Relaxed structures: InGaTe2

In InGaTe2, one Ga atom in 8 was replaced by Fe or Pb. All runs used one cell of 32 atoms, in which the atoms and the lattice relaxed.

Fe substituting for Ga in InGaTe2 (P-6m2), 1 in 8, spin-polarized, relaxed in PBE+D3(BJ) (VASP):
{"group": "P3m1", "cell": {"a": 8.409, "c": 16.749}, "sites": [["Fe", "1a", 0, 0, 0.4133], ["Ga", "1a", 0, 0, 0.5597], ["Ga", "3d", 0.5007, 0.0015, 0.5742], ["Ga", "3d", 0.5008, 0.0017, 0.4273], ["In", "1c", "2/3", "1/3", 0.0844], ["In", "1c", "2/3", "1/3", 0.9183], ["In", "3d", 0.1681, 0.3362, 0.9174], ["In", "3d", 0.1685, 0.3369, 0.0836], ["Te", "1a", 0, 0, 0.1677], ["Te", "1a", 0, 0, 0.8325], ["Te", "1b", "1/3", "2/3", 0.3571], ["Te", "1b", "1/3", "2/3", 0.6462], ["Te", "3d", 0.3268, 0.1634, 0.6432], ["Te", "3d", 0.3286, 0.1643, 0.3596], ["Te", "3d", 0.5004, 0.0008, 0.172], ["Te", "3d", 0.5009, 0.0018, 0.8297]]}

Pb substituting for Ga in InGaTe2 (P-6m2), 1 in 8, spin-polarized, relaxed in PBE+D3(BJ) (VASP):
{"group": "P3m1", "cell": {"a": 8.491, "c": 16.958}, "sites": [["Ga", "1a", 0, 0, 0.5992], ["Ga", "3d", 0.0001, 0.5, 0.5707], ["Ga", "3d", 0.5018, 0.0035, 0.4254], ["In", "1c", "2/3", "1/3", 0.0818], ["In", "1c", "2/3", "1/3", 0.9171], ["In", "3d", 0.1661, 0.3322, 0.0815], ["In", "3d", 0.1667, 0.3334, 0.9173], ["Pb", "1a", 0, 0, 0.4335], ["Te", "1a", 0, 0, 0.1675], ["Te", "1a", 0, 0, 0.8321], ["Te", "1b", "1/3", "2/3", 0.357], ["Te", "1b", "1/3", "2/3", 0.6412], ["Te", "3d", 0.0007, 0.5004, 0.8322], ["Te", "3d", 0.0011, 0.5005, 0.1663], ["Te", "3d", 0.3506, 0.1753, 0.6489], ["Te", "3d", 0.3544, 0.1772, 0.3479]]}
